Relaxed structures: Ca3MgZn2N2As2

In Ca3MgZn2N2As2, every As atom was replaced by P, Sb or Bi. Each began in the structure of Ca3MgZn2N2As2, and the atoms and the lattice relaxed within its symmetry.

Ca3MgZn2N2As2 (Pm), relaxed in r2SCAN (VASP):
{"group": "Pm", "cell": {"a": 6.64, "b": 3.765, "c": 7.754, "beta": 107.11}, "sites": [["As", "1a", 0.3081, 0, 0.6798], ["As", "1b", 0.6944, 0.5, 0.3041], ["Ca", "1a", 0.8, 0, 0.0318], ["Ca", "1a", 0.8489, 0, 0.6254], ["Ca", "1b", 0.2017, 0.5, 0.9749], ["Mg", "1b", 0.1426, 0.5, 0.354], ["N", "1a", 0.1609, 0, 0.1911], ["N", "1b", 0.8415, 0.5, 0.8289], ["Zn", "1a", 0.4622, 0, 0.2838], ["Zn", "1b", 0.5398, 0.5, 0.7261]]}

Ca3MgZn2N2P2 (Pm), relaxed in PBEsol (VASP):
{"group": "Pm", "cell": {"a": 6.488, "b": 3.676, "c": 7.525, "beta": 106.43}, "sites": [["Ca", "1a", 0.7952, 0, 0.0339], ["Ca", "1a", 0.8558, 0, 0.6222], ["Ca", "1b", 0.2049, 0.5, 0.9745], ["Mg", "1b", 0.14, 0.5, 0.3597], ["N", "1a", 0.1597, 0, 0.19], ["N", "1b", 0.8411, 0.5, 0.8278], ["P", "1a", 0.3113, 0, 0.6774], ["P", "1b", 0.6907, 0.5, 0.3076], ["Zn", "1a", 0.4664, 0, 0.2909], ["Zn", "1b", 0.5347, 0.5, 0.7159]]}

Ca3MgZn2N2Sb2 (Pm), relaxed in PBEsol (VASP):
{"group": "Pm", "cell": {"a": 6.851, "b": 3.889, "c": 7.829, "beta": 106.6}, "sites": [["Ca", "1a", 0.8093, 0, 0.0245], ["Ca", "1a", 0.8561, 0, 0.6298], ["Ca", "1b", 0.2055, 0.5, 0.9812], ["Mg", "1b", 0.1223, 0.5, 0.3402], ["N", "1a", 0.1466, 0, 0.1812], ["N", "1b", 0.8605, 0.5, 0.83], ["Sb", "1a", 0.3199, 0, 0.6675], ["Sb", "1b", 0.6763, 0.5, 0.2978], ["Zn", "1a", 0.4318, 0, 0.3146], ["Zn", "1b", 0.5717, 0.5, 0.7332]]}

Ca3MgZn2N2Bi2 (Pm), relaxed in PBEsol (VASP):
{"group": "Pm", "cell": {"a": 7.02, "b": 3.865, "c": 7.983, "beta": 106.03}, "sites": [["Bi", "1a", 0.317, 0, 0.6585], ["Bi", "1b", 0.6741, 0.5, 0.2913], ["Ca", "1a", 0.8203, 0, 0.0235], ["Ca", "1a", 0.8531, 0, 0.6303], ["Ca", "1b", 0.2049, 0.5, 0.9803], ["Mg", "1b", 0.1167, 0.5, 0.3307], ["N", "1a", 0.1465, 0, 0.1769], ["N", "1b", 0.865, 0.5, 0.8311], ["Zn", "1a", 0.4201, 0, 0.3203], ["Zn", "1b", 0.5824, 0.5, 0.757]]}

Ca3MgZn2N2Sb2 (Pm), held on the lattice of Ca3MgZn2N2As2, relaxed in r2SCAN (VASP):
{"group": "Pm", "cell": {"a": 6.638, "b": 3.766, "c": 7.752, "beta": 107.1}, "sites": [["Ca", "1a", 0.7997, 0, 0.0181], ["Ca", "1a", 0.8594, 0, 0.6287], ["Ca", "1b", 0.2163, 0.5, 0.9877], ["Mg", "1b", 0.1183, 0.5, 0.3379], ["N", "1a", 0.1444, 0, 0.1847], ["N", "1b", 0.8641, 0.5, 0.8285], ["Sb", "1a", 0.3152, 0, 0.668], ["Sb", "1b", 0.6788, 0.5, 0.2965], ["Zn", "1a", 0.434, 0, 0.3288], ["Zn", "1b", 0.5699, 0.5, 0.7211]]}

Ca3MgZn2N2Sb2 (Pm), held on the lattice of Ca3MgZn2N2As2, relaxed in PBEsol (VASP):
{"group": "Pm", "cell": {"a": 6.602, "b": 3.748, "c": 7.608, "beta": 106.6}, "sites": [["Ca", "1a", 0.7967, 0, 0.0139], ["Ca", "1a", 0.8689, 0, 0.6262], ["Ca", "1b", 0.216, 0.5, 0.9915], ["Mg", "1b", 0.1129, 0.5, 0.3426], ["N", "1a", 0.1399, 0, 0.1859], ["N", "1b", 0.8686, 0.5, 0.826], ["Sb", "1a", 0.3208, 0, 0.677], ["Sb", "1b", 0.6722, 0.5, 0.2966], ["Zn", "1a", 0.4277, 0, 0.3405], ["Zn", "1b", 0.5764, 0.5, 0.6999]]}
